Relaxed structures: HgAl2Te4

In HgAl2Te4 at 2 GPa, every Te atom was replaced by S or Se. Each began in the structure of HgAl2Te4, and the atoms and the lattice relaxed at 2 GPa within its symmetry.

HgAl2S4 (I-4), at 2 GPa, relaxed in PBEsol (GPAW):
{"group": "I-4", "cell": {"a": 5.427, "c": 10.093}, "sites": [["Al", "2b", 0, 0, 0.5], ["Al", "2d", 0, 0.5, 0.75], ["Hg", "2a", 0, 0, 0], ["S", "8g", 0.2228, 0.2337, 0.3596]]}

HgAl2Se4 (I-4), at 2 GPa, relaxed in PBEsol (GPAW):
{"group": "I-4", "cell": {"a": 5.635, "c": 10.646}, "sites": [["Al", "2b", 0, 0, 0.5], ["Al", "2d", 0, 0.5, 0.75], ["Hg", "2a", 0, 0, 0], ["Se", "8g", 0.2168, 0.2452, 0.3572]]}
